Mg3CdS3Se (Pmmm)

Mg3CdS3Se was modelled from Cd4S3Se (Pmmm; itself made from CdS by substitution) by replacing 75% of the Cd by Mg in an ordered pattern.

How was it computed?
We optimised the atoms and lattice with plane-wave r2SCAN in VASP, keeping the symmetry. For comparison we relaxed it with the hybrid HSE06 (VASP) and PBEsol (VASP).

Computing times, on virtual CPUs of a shared Intel Xeon server
Method | k-points | One run
r2SCAN (VASP) | 10×7×5 | 4.3 min on 1 CPU
PBEsol (VASP) | 10×7×5 | 2.2 min on 1 CPU
HSE06 (VASP) | 4×3×2 | 3.1 min on 16 CPUs
One run is the wall time to compute the 8-atom cell from scratch, at fixed geometry with those k-points, plus any analysis of its bands, orbitals and charges, which differs between methods. Semilocal runs correct the energies, forces and stresses of HSE06 (VASP) for a coarse k-mesh, and a single run's time leaves them out.

The formation energy's elemental references include the S8 molecule. The HSE06 k-mesh is coarse, which can put its gap about 0.05 eV off.

Where are the atoms?
The crystal is orthorhombic (Pmmm). Its primitive cell in fractional coordinates:
a, b, c = 3.77, 5.344, 7.544 Å; α, β, γ = 90°, 90°, 90°
S 0.5 0 0.7578
S 0 0.5 0.5
S 0.5 0 0.2422
Se 0 0.5 0
Mg 0 0 0
Mg 0.5 0.5 0.7431
Mg 0.5 0.5 0.2569
Cd 0 0 0.5

Mg has 4 S at 2.63 to 2.67 and 2 Se at 2.67 to 2.70 Å; Cd has 6 S at 2.67 to 2.71 Å.

What is known of its stability?
At 0 K, PBEsol finds no imaginary vibration at the zone centre. Its r2SCAN energy of mixing from Cd4S3Se and Mg4S3Se in the Pmmm structure is +20 meV/atom.

What does the calculation predict?
Property | r2SCAN | HSE06 | PBEsol
Band gap (eV) | 1.60 | 2.02 | 0.99
Formation energy (eV/atom) | −1.364 | −1.267 | −1.178
Volume per atom (Å³) | 19.00 | 18.93 | 18.73
Bulk modulus (GPa) | 78 | n/a | 76
Harmonic-mean electron mass (m_e) | 0.291 | 0.276 | 0.268
Harmonic-mean hole mass (m_e) | 0.53 | 0.49 | 0.50

In r2SCAN the gap is indirect; the valence edge is mainly Se p and S p; the conduction edge is mainly Cd s and Mg s.